Crystal record: Zr6Al2BC (R-3m)

This crystal was modelled from Zr3AlC (Pm-3m) by making a 2 + 2 superlattice of C and B (111) planes (on the ordered crystal's own axes).

How was it computed?
The geometry is from r2SCAN (VASP, 520 eV cutoff) under symmetry constraints. Values from PBEsol (GPAW) and the machine-learned potential PET-OMat-S follow a separate relaxation.

Computing times, on virtual CPUs of a shared Intel Xeon server
Method | k-points | One run
r2SCAN (VASP) | 6×6×6 | not given
r2SCAN (GPAW) | 6×6×6 | 50 min on 8 CPUs
PBEsol (GPAW) | 6×6×6 | 15 min on 8 CPUs
PET-OMat-S | n/a | under 1 s on 1 CPU
One run is the wall time to compute the 20-atom cell from scratch, at fixed geometry with those k-points, plus any analysis of its bands, orbitals and charges, which differs between methods.

The formation energy's elemental references include diamond-cubic C. The density of states is a broadened average over interpolated bands, and can be 20% or more from the value at the Fermi level itself. A review of the runs doubts the density of states, as the average over energy may be far from the value at the Fermi level itself, and can even change the other way.

Where are the atoms?
data_Zr6Al2BC
_symmetry_space_group_name_H-M 'R-3m'
_symmetry_Int_Tables_number 166
_cell_length_a 6.456
_cell_length_b 6.456
_cell_length_c 31.61
_cell_angle_alpha 90
_cell_angle_beta 90
_cell_angle_gamma 120
loop_
_atom_site_label
_atom_site_fract_x
_atom_site_fract_y
_atom_site_fract_z
B1 0 0 0.124
C1 0 0 0.374
Al1 0 0 0.2497
Al2 0 0 0.5
Al3 0 0 0
Zr1 0.1686 0.3371 0.0823
Zr2 0 0.5 0.5
Zr3 0 0.5 0

What does the calculation predict?
Method | Formation energy (eV/atom) | Volume per atom (Å³) | Bulk modulus (GPa) | Density of states within 0.4 eV of E_F (states/eV per atom)
r2SCAN | −0.535 | 19.02 | n/a | 0.46
PBEsol | −0.482 | 18.51 | n/a | 0.49
PET-OMat-S | −0.472 | 19.07 | 124 | n/a

It has no band gap in r2SCAN, and the states at the Fermi level are mainly Zr d.

What is known of its stability?
At 0 K, PET-OMat-S finds it unstable, with imaginary vibration in a supercell of 80 atoms (down to 36i cm⁻¹).